Computed properties of Mg2PtAuGa (C2/c)

This crystal was modelled from Mg2Pt2Ga (Immm) by replacing 50% of the Pt by Au in an ordered pattern.

Method
The geometry is from r2SCAN (our DFT code, 500 eV cutoff) under symmetry constraints. Values from PBEsol (our DFT code), the machine-learned potential PET-OMat-S and SG4 (VASP) follow a separate relaxation.

Computing times, on virtual CPUs of a shared AMD EPYC server
Method | k-points | One run
r2SCAN (our DFT code) | 7×7×7 | 2.2 min on 1 CPU
r2SCAN (VASP) | 7×7×7 | not given
PBEsol (our DFT code) | 7×7×7 | 97 s on 1 CPU
SG4 (VASP) | 7×7×7 | not given
r2SCAN+rVV10 (VASP) | 7×7×7 | not given
HSE06 (our DFT code) | 7×7×7 | 86 s on 12 CPUs
HSEsol (our DFT code) | 7×7×7 | 87 s on 12 CPUs
PET-OMat-S | n/a | under 1 s on 1 CPU
One run is the wall time to compute the 10-atom cell from scratch, at fixed geometry with those k-points, plus any analysis of its bands, orbitals and charges, which differs between methods.

SG4 is a GGA for solids, built on the semiclassical atom's expansion to fourth order. The density of states is a broadened average over interpolated bands, and can be 20% or more from the value at the Fermi level itself.

Properties
Property | r2SCAN | PBEsol | PET-OMat-S | SG4
Formation energy (eV/atom) | −0.643 | −0.611 | −0.605 | −0.584
Volume per atom (Å³) | 18.11 | 17.97 | 18.60 | 17.89
Bulk modulus (GPa) | n/a | 100 | 86 | n/a
Density of states within 0.4 eV of E_F (states/eV per atom) | 0.29 | 0.31 | n/a | 0.31
Shear modulus (GPa) | n/a | 44 | 33 | n/a
Debye temperature from elasticity (K) | n/a | 275 | 240 | n/a

It has no band gap in r2SCAN. It has none in HSE06 or HSEsol either.

Stability
At 0 K, r2SCAN finds no imaginary vibration at the zone centre.

Structure
data_Mg2PtAuGa
_symmetry_space_group_name_H-M 'C2/c'
_symmetry_Int_Tables_number 15
_cell_length_a 8.954
_cell_length_b 5.439
_cell_length_c 8.425
_cell_angle_alpha 90
_cell_angle_beta 118.02
_cell_angle_gamma 90
loop_
_atom_site_label
_atom_site_fract_x
_atom_site_fract_y
_atom_site_fract_z
Mg1 0.1909 0.4913 0.0946
Ga1 0 0 0
Pt1 0 0.2395 0.75
Au1 0 0.2748 0.25